Relaxed structures: Pt3Si

In Pt3Si, one Si atom in 8 was replaced by Al or As. All runs used one cell of 32 atoms, in which the atoms and the lattice relaxed.

Pt3Si (C2/m), relaxed in HSE12:
{"group": "C2/m", "cell": {"a": 7.657, "b": 7.825, "c": 5.364, "beta": 133.13}, "sites": [["Pt", "4g", 0, 0.1841, 0], ["Pt", "4h", 0, 0.2763, 0.5], ["Pt", "4i", 0.2176, 0.5, 0.3616], ["Si", "4i", 0.2153, 0.5, 0.9262]]}

Al substituting for Si in Pt3Si (C2/m), 1 in 8, relaxed in r2SCAN:
32
Lattice="0 7.8352 0 -0.3238 0 -7.8586 -7.5664 -3.9176 3.9529" pbc="T T T"
Pt -2.162 2.119 -5.861
Pt -2.162 5.716 -5.861
Pt -0.463 0 -5.358
Pt -4.221 3.918 -5.413
Si -5.972 0 -4.2
Si -2.077 3.918 -4.187
Pt -4.05 -1.445 -3.908
Pt -4.05 1.445 -3.908
Si -2.096 0 -3.657
Al -5.963 3.918 -3.735
Pt -7.568 0 -2.481
Pt -3.714 3.918 -2.509
Pt -2.025 1.765 -1.988
Pt -2.025 6.07 -1.988
Pt -5.888 -2.114 -1.923
Pt -5.888 2.114 -1.923
Pt -4.188 0 -1.396
Pt -0.347 3.918 -1.405
Si -1.948 0 -0.299
Si -5.786 3.918 -0.32
Pt -7.714 -1.435 0.047
Pt -7.714 1.435 0.047
Pt -0.07 1.462 0.009
Pt -3.853 2.478 0.007
Pt -3.853 5.358 0.007
Pt -0.07 6.373 0.009
Si -5.786 0 0.334
Si -1.929 3.918 0.333
Pt -3.547 0 1.428
Pt -7.372 3.918 1.434
Pt -5.709 -1.799 2.018
Pt -5.709 1.799 2.018

Al substituting for Si in Pt3Si (C2/m), 1 in 8, relaxed in PBEsol:
32
Lattice="0 7.7517 0 -0.302 0 -7.7678 -7.6016 -3.8758 3.9298" pbc="T T T"
Pt -2.154 2.074 -5.789
Pt -2.154 5.678 -5.789
Pt -4.19 3.876 -5.358
Pt -0.406 0 -5.327
Si -5.984 0 -4.089
Si -2.079 3.876 -4.081
Pt -4.053 -1.454 -3.854
Pt -4.053 1.454 -3.854
Si -2.092 0 -3.659
Al -5.971 3.876 -3.715
Pt -7.625 0 -2.394
Pt -3.758 3.876 -2.428
Pt -2.024 1.767 -1.96
Pt -2.024 5.985 -1.96
Pt -5.897 -2.071 -1.88
Pt -5.897 2.071 -1.88
Pt -4.151 0 -1.407
Pt -0.303 3.876 -1.427
Si -1.949 0 -0.237
Si -5.805 3.876 -0.239
Pt -0.063 1.474 0.008
Pt -3.862 2.426 0.019
Pt -3.862 5.326 0.019
Pt -0.063 6.278 0.008
Pt -7.743 -1.446 0.065
Pt -7.743 1.446 0.065
Si -5.807 0 0.28
Si -1.931 3.876 0.283
Pt -3.604 0 1.454
Pt -7.444 3.876 1.481
Pt -5.733 -1.797 2.002
Pt -5.733 1.797 2.002

Al substituting for Si in Pt3Si (C2/m), 1 in 8, relaxed in HSE06:
32
Lattice="0 7.8088 0 -0.3076 0 -7.8151 -7.5561 -3.9044 3.9462" pbc="T T T"
Pt -2.147 2.123 -5.827
Pt -2.147 5.685 -5.827
Pt -4.207 3.904 -5.384
Pt -0.452 0 -5.336
Si -5.948 0 -4.143
Si -2.069 3.904 -4.142
Pt -4.033 -1.451 -3.88
Pt -4.033 1.451 -3.88
Si -2.09 0 -3.657
Al -5.942 3.904 -3.716
Pt -3.696 3.904 -2.471
Pt -7.547 0 -2.439
Pt -2.015 1.743 -1.974
Pt -2.015 6.065 -1.974
Pt -5.868 -2.119 -1.894
Pt -5.868 2.119 -1.894
Pt -4.172 0 -1.395
Pt -0.344 3.904 -1.414
Si -1.934 0 -0.266
Si -5.769 3.904 -0.276
Pt -0.066 1.471 0.01
Pt -3.84 2.457 0.015
Pt -3.84 5.352 0.015
Pt -0.066 6.338 0.01
Pt -7.701 -1.441 0.059
Pt -7.701 1.441 0.059
Si -5.778 0 0.308
Si -1.924 3.904 0.308
Pt -3.543 0 1.439
Pt -7.358 3.904 1.459
Pt -5.702 -1.775 2.011
Pt -5.702 1.775 2.011

As substituting for Si in Pt3Si (C2/m), 1 in 8, relaxed in r2SCAN:
32
Lattice="0 7.8681 0 -0.3564 0 -7.9227 -7.5315 -3.9341 3.9521" pbc="T T T"
Pt -2.197 2.155 -5.941
Pt -2.197 5.713 -5.941
Pt -0.539 0 -5.366
Pt -4.354 3.934 -5.412
Si -5.958 0 -4.297
Si -2.094 3.934 -4.29
Pt -4.026 -1.432 -3.966
Pt -4.026 1.432 -3.966
Pt -0.179 2.497 -3.962
Pt -0.179 5.371 -3.962
As -5.967 3.934 -3.65
Si -2.109 0 -3.641
Pt -7.533 0 -2.561
Pt -3.615 3.934 -2.526
Pt -5.861 -2.145 -1.96
Pt -2.017 1.765 -1.988
Pt -5.861 2.145 -1.96
Pt -2.017 6.103 -1.988
Pt -4.204 0 -1.422
Pt -0.354 3.934 -1.421
Si -1.947 0 -0.318
Si -5.777 3.934 -0.303
Pt -0.046 1.457 -0.013
Pt -3.848 2.499 -0.001
Pt -3.848 5.369 -0.001
Pt -0.046 6.411 -0.013
Si -5.788 0 0.298
Si -1.919 3.934 0.328
Pt -3.517 0 1.412
Pt -7.371 3.934 1.401
Pt -5.698 -1.764 1.96
Pt -5.698 1.764 1.96

As substituting for Si in Pt3Si (C2/m), 1 in 8, relaxed in PBEsol:
32
Lattice="0 7.7895 0 -0.3321 0 -7.8248 -7.563 -3.8948 3.9278" pbc="T T T"
Pt -2.185 2.116 -5.863
Pt -2.185 5.674 -5.863
Pt -4.319 3.895 -5.368
Pt -0.484 0 -5.339
Si -5.963 0 -4.176
Si -2.094 3.895 -4.185
Pt -4.024 -1.445 -3.904
Pt -4.024 1.445 -3.904
Pt -0.172 2.446 -3.913
Pt -0.172 5.344 -3.913
Si -2.099 0 -3.638
As -5.963 3.895 -3.626
Pt -7.582 0 -2.465
Pt -3.662 3.895 -2.444
Pt -2.014 1.765 -1.956
Pt -2.014 6.024 -1.956
Pt -5.871 -2.102 -1.916
Pt -5.871 2.102 -1.916
Pt -4.167 0 -1.431
Pt -0.315 3.895 -1.442
Si -1.946 0 -0.258
Si -5.793 3.895 -0.236
Pt -0.037 1.47 -0.008
Pt -3.858 2.445 0.01
Pt -3.858 5.345 0.01
Pt -0.037 6.319 -0.008
Si -5.802 0 0.258
Si -1.925 3.895 0.279
Pt -3.564 0 1.442
Pt -7.428 3.895 1.444
Pt -5.719 -1.76 1.951
Pt -5.719 1.76 1.951

As substituting for Si in Pt3Si (C2/m), 1 in 8, relaxed in HSE06:
32
Lattice="0 7.8305 0 -0.344 0 -7.8648 -7.5349 -3.9153 3.9352" pbc="T T T"
Pt -2.187 2.159 -5.895
Pt -2.187 5.671 -5.895
Pt -4.351 3.915 -5.37
Pt -0.526 0 -5.344
Si -5.948 0 -4.228
Si -2.084 3.915 -4.227
Pt -4.019 -1.436 -3.932
Pt -4.019 1.436 -3.932
Pt -0.173 2.474 -3.933
Pt -0.173 5.356 -3.933
Si -2.106 0 -3.641
As -5.963 3.915 -3.632
Pt -7.532 0 -2.515
Pt -3.621 3.915 -2.489
Pt -2.013 1.745 -1.97
Pt -2.013 6.086 -1.97
Pt -5.857 -2.147 -1.939
Pt -5.857 2.147 -1.939
Pt -4.196 0 -1.421
Pt -0.347 3.915 -1.425
Si -1.941 0 -0.286
Si -5.768 3.915 -0.263
Pt -0.037 1.457 -0.012
Pt -3.846 2.476 0.004
Pt -3.846 5.355 0.004
Pt -0.037 6.373 -0.012
Si -5.789 0 0.276
Si -1.923 3.915 0.298
Pt -3.518 0 1.423
Pt -7.376 3.915 1.413
Pt -5.698 -1.743 1.953
Pt -5.698 1.743 1.953

As substituting for Si in Pt3Si (C2/m), 1 in 8, relaxed in HSE12:
32
Lattice="0 7.8218 0 -0.3451 0 -7.8566 -7.5218 -3.9109 3.9294" pbc="T T T"
Pt -2.184 2.164 -5.889
Pt -2.184 5.658 -5.889
Pt -4.352 3.911 -5.361
Pt -0.53 0 -5.337
Si -5.938 0 -4.225
Si -2.079 3.911 -4.222
Pt -4.014 -1.433 -3.929
Pt -4.014 1.433 -3.929
Pt -0.174 2.473 -3.93
Pt -0.174 5.349 -3.93
Si -2.105 0 -3.639
As -5.957 3.911 -3.629
Pt -7.516 0 -2.515
Pt -3.613 3.911 -2.489
Pt -2.01 1.737 -1.969
Pt -2.01 6.085 -1.969
Pt -5.847 -2.152 -1.939
Pt -5.847 2.152 -1.939
Pt -4.194 0 -1.42
Pt -0.351 3.911 -1.421
Si -1.938 0 -0.286
Si -5.756 3.911 -0.262
Pt -0.036 1.454 -0.013
Pt -3.839 2.474 0.004
Pt -3.839 5.348 0.004
Pt -0.036 6.368 -0.013
Si -5.781 0 0.274
Si -1.921 3.911 0.297
Pt -3.507 0 1.419
Pt -7.361 3.911 1.407
Pt -5.688 -1.735 1.95
Pt -5.688 1.735 1.95
